Computed properties of Hg4BeS4Te (Imm2)

Hg4BeS4Te was modelled from Cd4ZnS4Te (Imm2; itself made from Cd5S4Te by substitution) by replacing Cd by Hg, then replacing Zn by Be.

The geometry is from r2SCAN (our DFT code, 500 eV cutoff) under symmetry constraints. Values from PBEsol (our DFT code), the machine-learned potential PET-MAD-S 1.6 and BEEF-vdW (VASP) follow a separate relaxation.

Computing times, on virtual CPUs of a shared AMD EPYC server
Method | k-points | One run
r2SCAN (our DFT code) | 8×8×8 | 3.1 min on 2 CPUs
PBEsol (our DFT code) | 8×8×8 | 2.7 min on 1 CPU
BEEF-vdW (VASP) | 8×8×8 | not given
r2SCAN+SOC (our DFT code) | 8×8×8 | 5.2 min on 6 CPUs
HSE06 (our DFT code) | 8×8×8 | 2.5 min on 16 CPUs
PET-MAD-S 1.6 | n/a | under 1 s on 1 CPU
One run is the wall time to compute the 10-atom cell from scratch, at fixed geometry with those k-points, plus any analysis of its bands, orbitals and charges, which differs between methods.

The formation energy's elemental references include the S8 molecule. BEEF-vdW is a GGA with nonlocal correlation for dispersion forces, fitted with surface chemistry in mind. The density of states is a broadened average over interpolated bands, and can be 20% or more from the value at the Fermi level itself.

The crystal is orthorhombic (Imm2). Its primitive cell in extended XYZ format, in Å:
10
Lattice="0 -4.0697 0 -4.0633 0 0 2.0316 -2.0349 -15.1002" pbc="T T T"
S -2.032 -4.07 -10.787
S 0 -2.035 -13.893
S 0 -2.035 -1.908
S -2.032 -4.07 -3.837
Be -2.032 -2.035 -2.869
Hg 0 -4.07 -5.411
Hg -2.032 -2.035 -9.233
Hg 0 -4.07 -12.346
Hg 0 -4.07 -0.347
Te 0 -2.035 -7.32

At 0 K, r2SCAN finds a vibration that is very soft or unstable.

Property | r2SCAN | PBEsol | PET-MAD-S 1.6 | BEEF-vdW
Formation energy (eV/atom) | −0.317 | −0.271 | −0.332 | −0.146
Volume per atom (Å³) | 24.97 | 24.32 | 24.91 | 26.37
Density of states at E_F (states/eV per atom) | 0.08 | 0.09 | n/a | 0.10
Highest phonon at Γ (cm⁻¹) | 465 | 457 | 478 | n/a

It has no band gap in r2SCAN, and the states at the Fermi level are mainly Te p.